Computed properties of W2Mo2S3Te5 (P3m1)

The starting structure is that of MoTe2 (P6_3/mmc), with 1/2 of the Mo replaced by W and 3/8 of the Te replaced by S in one ordered arrangement.

The geometry is from r2SCAN+rVV10 (our DFT code, 500 eV cutoff) under symmetry constraints. Values from rVV10 (our DFT code), SCAN+rVV10 (VASP) and BEEF-vdW (VASP) follow a separate relaxation.

Computing times, on virtual CPUs of a shared AMD EPYC server
Method | k-points | One run
r2SCAN+rVV10 (our DFT code) | 8×8×1 | 56 s on 1 CPU
r2SCAN+rVV10 (VASP) | 8×8×1 | not given
rVV10 (our DFT code) | 8×8×1 | 35 s on 1 CPU
BEEF-vdW (VASP) | 8×8×1 | not given
SCAN (VASP) | 8×8×1 | not given
SCAN+rVV10 (VASP) | 8×8×1 | not given
r2SCAN0 (our DFT code) | 5×5×1 | 78 s on 2 CPUs
HSE06 (VASP) | 5×5×1 | not given
PBEsol+DMFT (w2dynamics) | 12×12×1 | not given
One run is the wall time to compute the 12-atom cell from scratch, at fixed geometry with those k-points, plus any analysis of its bands, orbitals and charges, which differs between methods. DMFT's k-points and times are for primitive cells, which can have fewer atoms, and one run covers its bands and all the iterations of its loop.

The formation energy's elemental references include the S8 molecule. SCAN+rVV10 is the meta-GGA SCAN with nonlocal correlation for dispersion forces. BEEF-vdW is a GGA with nonlocal correlation for dispersion forces, fitted with surface chemistry in mind.

The crystal is trigonal (P3m1). Its primitive cell in fractional coordinates:
a, b, c = 3.396, 3.396, 27.087 Å; α, β, γ = 90°, 90°, 120°
S 0.6667 0.3333 0.9383
S 0.3333 0.6667 0.5603
S 0.6667 0.3333 0.3155
Mo 0.3333 0.6667 0.8845
Mo 0.3333 0.6667 0.3692
Te 0.3333 0.6667 0.6835
Te 0.6667 0.3333 0.8155
Te 0.3333 0.6667 0.1956
Te 0.6667 0.3333 0.4383
Te 0.3333 0.6667 0.0583
W 0.6667 0.3333 0.6141
W 0.6667 0.3333 0.1269

Formation energy (eV/atom): r2SCAN+rVV10 gives −0.428, rVV10 gives −0.324, SCAN+rVV10 gives −0.378, BEEF-vdW gives −0.332
Bulk modulus (GPa): rVV10 gives 45
Shear modulus (GPa): rVV10 gives 29

At 0 K, rVV10 finds no imaginary vibration at the zone centre.